Relaxed structures: CdHgSe2

Superlattices of CdHgSe2 and CdHgS2 were built with (0001) interfaces. Each has n planes of Se and then n of S, and n was varied. Indices refer to the conventional cell of the ordered crystal (R-3m). On the cubic axes of the simpler crystal in which Hg and Cd aren't told apart, (0001) is of the type {111}. Each stands free: its atoms and lattice relaxed, so the two kinds of layer share one in-plane lattice. The two pure crystals are given unstrained, in the same structure.

CdHgSe2 (R-3m), relaxed in SCAN+rVV10 (VASP):
{"group": "R-3m", "cell": {"a": 4.027, "c": 19.695}, "sites": [["Cd", "3b", 0, 0, 0.5], ["Hg", "3a", 0, 0, 0], ["Se", "6c", 0, 0, 0.2482]]}

CdHgSe2 (R-3m), relaxed in HSE12s+SOC (our DFT code):
{"group": "R-3m", "cell": {"a": 4.035, "c": 19.75}, "sites": [["Cd", "3b", 0, 0, 0.5], ["Hg", "3a", 0, 0, 0], ["Se", "6c", 0, 0, 0.2492]]}

CdHgSe2 (R-3m), relaxed in HSE06 (our DFT code):
{"group": "R-3m", "cell": {"a": 4.041, "c": 19.788}, "sites": [["Cd", "3b", 0, 0, 0.5], ["Hg", "3a", 0, 0, 0], ["Se", "6c", 0, 0, 0.2488]]}

CdHgSeS (R3m), 1 + 1 superlattice, unstable to distortion according to a learned potential, relaxed in r2SCAN (our DFT code):
{"group": "R3m", "cell": {"a": 3.963, "c": 19.458}, "sites": [["Cd", "3a", 0, 0, 0.4957], ["Hg", "3a", 0, 0, 0.0021], ["S", "3a", 0, 0, 0.753], ["Se", "3a", 0, 0, 0.2492]]}

CdHgSeS (R3m), 1 + 1 superlattice, unstable to distortion according to a learned potential, relaxed in PBEsol (our DFT code):
{"group": "R3m", "cell": {"a": 3.916, "c": 19.251}, "sites": [["Cd", "3a", 0, 0, 0.4958], ["Hg", "3a", 0, 0, 0.0027], ["S", "3a", 0, 0, 0.7524], ["Se", "3a", 0, 0, 0.2489]]}

CdHgSeS (R3m), 1 + 1 superlattice, unstable to distortion according to a learned potential, relaxed in SCAN+rVV10 (VASP):
{"group": "R3m", "cell": {"a": 3.948, "c": 19.33}, "sites": [["Cd", "3a", 0, 0, 0.5044], ["Hg", "3a", 0, 0, 0.9981], ["S", "3a", 0, 0, 0.2467], ["Se", "3a", 0, 0, 0.7509]]}

CdHgSeS (R3m), 1 + 1 superlattice, unstable to distortion according to a learned potential, relaxed in HSE12s+SOC (our DFT code):
{"group": "R3m", "cell": {"a": 3.955, "c": 19.377}, "sites": [["Cd", "3a", 0, 0, 0.4954], ["Hg", "3a", 0, 0, 0.0016], ["S", "3a", 0, 0, 0.7525], ["Se", "3a", 0, 0, 0.2505]]}

CdHgSeS (R3m), 1 + 1 superlattice, unstable to distortion according to a learned potential, relaxed in HSE06 (our DFT code):
{"group": "R3m", "cell": {"a": 3.962, "c": 19.416}, "sites": [["Cd", "3a", 0, 0, 0.4955], ["Hg", "3a", 0, 0, 0.0017], ["S", "3a", 0, 0, 0.7527], ["Se", "3a", 0, 0, 0.2501]]}

CdHgSeS (R-3m), 2 + 2 superlattice, unstable to distortion according to a learned potential, relaxed in PBEsol (our DFT code):
{"group": "R-3m", "cell": {"a": 3.913, "c": 38.524}, "sites": [["Cd", "3a", 0, 0, 0], ["Cd", "3b", 0, 0, 0.5], ["Hg", "6c", 0, 0, 0.2464], ["S", "6c", 0, 0, 0.1276], ["Se", "6c", 0, 0, 0.3759]]}

CdHgSeS (P3m1), 3 + 3 superlattice, unstable to distortion according to a learned potential, relaxed in r2SCAN (our DFT code):
{"group": "P3m1", "cell": {"a": 3.958, "c": 19.489}, "sites": [["Cd", "1a", 0, 0, 0.1629], ["Cd", "1b", "1/3", "2/3", 0.5114], ["Cd", "1c", "2/3", "1/3", 0.83], ["Hg", "1a", 0, 0, 0.6709], ["Hg", "1b", "1/3", "2/3", 0.9897], ["Hg", "1c", "2/3", "1/3", 0.3373], ["S", "1a", 0, 0, 0.908], ["S", "1b", "1/3", "2/3", 0.7516], ["S", "1c", "2/3", "1/3", 0.5874], ["Se", "1a", 0, 0, 0.4242], ["Se", "1b", "1/3", "2/3", 0.2481], ["Se", "1c", "2/3", "1/3", 0.0784]]}

CdHgSeS (P3m1), 3 + 3 superlattice, unstable to distortion according to a learned potential, relaxed in PBEsol (our DFT code):
{"group": "P3m1", "cell": {"a": 3.912, "c": 19.294}, "sites": [["Cd", "1a", 0, 0, 0.1627], ["Cd", "1b", "1/3", "2/3", 0.5118], ["Cd", "1c", "2/3", "1/3", 0.8297], ["Hg", "1a", 0, 0, 0.671], ["Hg", "1b", "1/3", "2/3", 0.989], ["Hg", "1c", "2/3", "1/3", 0.3374], ["S", "1a", 0, 0, 0.9081], ["S", "1b", "1/3", "2/3", 0.7515], ["S", "1c", "2/3", "1/3", 0.5878], ["Se", "1a", 0, 0, 0.4243], ["Se", "1b", "1/3", "2/3", 0.2484], ["Se", "1c", "2/3", "1/3", 0.0782]]}

CdHgSeS (R-3m), 4 + 4 superlattice, unstable to distortion according to a learned potential, relaxed in r2SCAN (our DFT code):
{"group": "R-3m", "cell": {"a": 3.959, "c": 77.914}, "sites": [["Cd", "6c", 0, 0, 0.1231], ["Cd", "6c", 0, 0, 0.3731], ["Hg", "3a", 0, 0, 0], ["Hg", "3b", 0, 0, 0.5], ["Hg", "6c", 0, 0, 0.2536], ["S", "6c", 0, 0, 0.0596], ["S", "6c", 0, 0, 0.3128], ["Se", "6c", 0, 0, 0.1887], ["Se", "6c", 0, 0, 0.4355]]}

CdHgSeS (R-3m), 4 + 4 superlattice, unstable to distortion according to a learned potential, relaxed in PBEsol (our DFT code):
{"group": "R-3m", "cell": {"a": 3.912, "c": 77.117}, "sites": [["Cd", "6c", 0, 0, 0.127], ["Cd", "6c", 0, 0, 0.377], ["Hg", "3a", 0, 0, 0], ["Hg", "3b", 0, 0, 0.5], ["Hg", "6c", 0, 0, 0.2462], ["S", "6c", 0, 0, 0.1871], ["S", "6c", 0, 0, 0.4404], ["Se", "6c", 0, 0, 0.0646], ["Se", "6c", 0, 0, 0.3113]]}

CdHgS2 (R-3m), unstable to distortion according to a learned potential, relaxed in r2SCAN (our DFT code):
{"group": "R-3m", "cell": {"a": 3.885, "c": 19.017}, "sites": [["Cd", "3b", 0, 0, 0.5], ["Hg", "3a", 0, 0, 0], ["S", "6c", 0, 0, 0.2483]]}

CdHgS2 (R-3m), unstable to distortion according to a learned potential, relaxed in PBEsol (our DFT code):
{"group": "R-3m", "cell": {"a": 3.841, "c": 18.796}, "sites": [["Cd", "3b", 0, 0, 0.5], ["Hg", "3a", 0, 0, 0], ["S", "6c", 0, 0, 0.2483]]}

CdHgS2 (R-3m), unstable to distortion according to a learned potential, relaxed in SCAN+rVV10 (VASP):
{"group": "R-3m", "cell": {"a": 3.866, "c": 18.957}, "sites": [["Cd", "3b", 0, 0, 0.5], ["Hg", "3a", 0, 0, 0], ["S", "6c", 0, 0, 0.2481]]}

CdHgS2 (R-3m), unstable to distortion according to a learned potential, relaxed in HSE12s+SOC (our DFT code):
{"group": "R-3m", "cell": {"a": 3.874, "c": 18.942}, "sites": [["Cd", "3b", 0, 0, 0.5], ["Hg", "3a", 0, 0, 0], ["S", "6c", 0, 0, 0.2491]]}

CdHgS2 (R-3m), unstable to distortion according to a learned potential, relaxed in HSE06 (our DFT code):
{"group": "R-3m", "cell": {"a": 3.881, "c": 18.988}, "sites": [["Cd", "3b", 0, 0, 0.5], ["Hg", "3a", 0, 0, 0], ["S", "6c", 0, 0, 0.2488]]}
